Relaxed structures: Cu3Al

In Cu3Al, one Al atom in 8 was replaced by Cd, Hg or Pb. All runs used one cell of 32 atoms, in which the atoms and the lattice relaxed.

Cd substituting for Al in Cu3Al (Fm-3m), 1 in 8, relaxed in r2SCAN:
{"group": "Fm-3m", "cell": {"a": 11.624}, "sites": [["Al", "4a", 0, 0, 0], ["Al", "24d", 0, 0.25, 0.25], ["Cd", "4b", 0, 0, 0.5], ["Cu", "8c", 0.25, 0.25, 0.25], ["Cu", "24e", 0, 0, 0.249], ["Cu", "32f", 0.1251, 0.1251, 0.1251], ["Cu", "32f", 0.1289, 0.1289, 0.3711]]}

Cd substituting for Al in Cu3Al (Fm-3m), 1 in 8, relaxed in PBEsol:
{"group": "Fm-3m", "cell": {"a": 11.59}, "sites": [["Al", "4a", 0, 0, 0], ["Al", "24d", 0, 0.25, 0.25], ["Cd", "4b", 0, 0, 0.5], ["Cu", "8c", 0.25, 0.25, 0.25], ["Cu", "24e", 0, 0, 0.2492], ["Cu", "32f", 0.1251, 0.1251, 0.1251], ["Cu", "32f", 0.1287, 0.1287, 0.3713]]}

Hg substituting for Al in Cu3Al (Fm-3m), 1 in 8, relaxed in r2SCAN:
{"group": "Fm-3m", "cell": {"a": 11.636}, "sites": [["Al", "4a", 0, 0, 0], ["Al", "24d", 0, 0.25, 0.25], ["Cu", "8c", 0.25, 0.25, 0.25], ["Cu", "24e", 0, 0, 0.2476], ["Cu", "32f", 0.1253, 0.1253, 0.1253], ["Cu", "32f", 0.1291, 0.1291, 0.3709], ["Hg", "4b", 0, 0, 0.5]]}

Hg substituting for Al in Cu3Al (Fm-3m), 1 in 8, relaxed in PBEsol:
{"group": "Fm-3m", "cell": {"a": 11.602}, "sites": [["Al", "4a", 0, 0, 0], ["Al", "24d", 0, 0.25, 0.25], ["Cu", "8c", 0.25, 0.25, 0.25], ["Cu", "24e", 0, 0, 0.248], ["Cu", "32f", 0.1253, 0.1253, 0.1253], ["Cu", "32f", 0.1289, 0.1289, 0.3711], ["Hg", "4b", 0, 0, 0.5]]}

Pb substituting for Al in Cu3Al (Fm-3m), 1 in 8, relaxed in r2SCAN:
{"group": "Fm-3m", "cell": {"a": 11.684}, "sites": [["Al", "4a", 0, 0, 0], ["Al", "24d", 0, 0.25, 0.25], ["Cu", "8c", 0.25, 0.25, 0.25], ["Cu", "24e", 0, 0, 0.2459], ["Cu", "32f", 0.1255, 0.1255, 0.1255], ["Cu", "32f", 0.1307, 0.1307, 0.3693], ["Pb", "4b", 0, 0, 0.5]]}

Pb substituting for Al in Cu3Al (Fm-3m), 1 in 8, relaxed in PBEsol:
{"group": "Fm-3m", "cell": {"a": 11.651}, "sites": [["Al", "4a", 0, 0, 0], ["Al", "24d", 0, 0.25, 0.25], ["Cu", "8c", 0.25, 0.25, 0.25], ["Cu", "24e", 0, 0, 0.2462], ["Cu", "32f", 0.1255, 0.1255, 0.1255], ["Cu", "32f", 0.1306, 0.1306, 0.3694], ["Pb", "4b", 0, 0, 0.5]]}
